Crystal record: BaNiSnTe4 (I-4)

This crystal was built from BaCoSnSe4 (I-4; itself made from BaFe2S4 by substitution) by replacing Se by Te, then replacing Co by Ni.

We optimised the atoms and lattice with plane-wave PBE in GPAW, keeping the symmetry. For comparison we relaxed it with the machine-learned potential PET-OMat-S.

Computing times, on virtual CPUs of a shared server
Method | k-points | One run
PBE (GPAW) | 7×7×7 | 2.5 min on 8 CPUs
PET-OMat-S | n/a | under 1 s on 1 CPU
One run is the wall time to compute the 7-atom cell from scratch, at fixed geometry with those k-points, plus any analysis of its bands, orbitals and charges, which differs between methods.

The cell's proportions changed by 25% as it relaxed. A machine-learned potential finds that this structure, once disturbed, distorts and gains at least 20 meV per atom. The density of states is a broadened average over interpolated bands, and can be 20% or more from the value at the Fermi level itself. The properties listed below are for a state with no moment on Ni.

Property | Method and value
Formation energy (eV/atom) | PBE gives −0.511, PET-OMat-S gives −0.515
Volume per atom (Å³) | PBE gives 32.00, PET-OMat-S gives 32.53
Density of states at E_F (states/eV per atom) | PBE gives 0.41

It has no band gap in PBE, and the states at the Fermi level are mainly Te p and Ni d.

At 0 K, PET-OMat-S finds it unstable, with imaginary vibration at the zone centre (down to 26i cm⁻¹).

The crystal is tetragonal, I-4 (No. 82), with a = 9.086 Å, c = 5.426 Å. Its sites are Ni 2c (0, 1/2, 1/4); Te 8g (0.150, 0.289, 0.436); Sn 2d (1/2, 0, 1/4); Ba 2a (0, 0, 0).